Computed properties of TiVNb2O8 (C222)

This crystal was modelled from VNbO4 (I-4m2; itself made from NbO2 by substitution) by replacing 50% of the V by Ti in an ordered pattern.

How was it computed?
VASP relaxed the cell in PBEsol, with PBE PAW potentials (O, Ti_sv, V_sv, Nb_sv), a 520 eV cutoff, Gaussian smearing of 0.1 eV. A copy was also relaxed with the machine-learned potential SevenNet-l3i5.

Computing times, on virtual CPUs of a shared server
Method | k-points | One run
PBEsol (VASP) | 6×6×6 | 3.2 min on 12 CPUs
SevenNet-l3i5 | n/a | under 1 s on 1 CPU
One run is the wall time to compute the 12-atom cell from scratch, at fixed geometry with those k-points, plus any analysis of its bands, orbitals and charges, which differs between methods.

The density of states is a broadened average over interpolated bands, and can be 20% or more from the value at the Fermi level itself. PBEsol often misses the gap of magnetic compounds like this one. The spins were started parallel, and another order may lie lower.

Where are the atoms?
The crystal is orthorhombic (C222). Its primitive cell in POSCAR format:
TiVNb2O8
1.0
-3.8945 3.8945 0
-3.8925 -3.8925 0
1.9462 1.9462 4.7673
O Ti V Nb
8 1 1 2
Direct
0.7539 0.7129 0.9194
0.2461 0.2064 0.9194
0.5 0.2874 0.5748
0 0.7891 0.5783
0.7539 0.2871 0.0806
0.2461 0.7936 0.0806
0 0.2109 0.4217
0.5 0.7126 0.4252
0 0 0
0.5 0.5 0
0.7466 0.5 0.5
0.2534 0 0.5

What does the calculation predict?
Property | Method and value
Formation energy (eV/atom) | PBEsol gives −2.737
Spin moment per atom (μB) | PBEsol gives 0.21
Volume per atom (Å³) | PBEsol gives 12.04, SevenNet-l3i5 gives 12.86
Bulk modulus (GPa) | SevenNet-l3i5 gives 126
Density of states within 0.4 eV of E_F (states/eV per atom) | PBEsol gives 0.46

It has no band gap in PBEsol.

What is known of its stability?
At 0 K, SevenNet-l3i5 finds no imaginary vibration at the zone centre. Its PBEsol energy of mixing from VNbO4 and TiNbO4 in the I-4m2 structure is −13 meV/atom.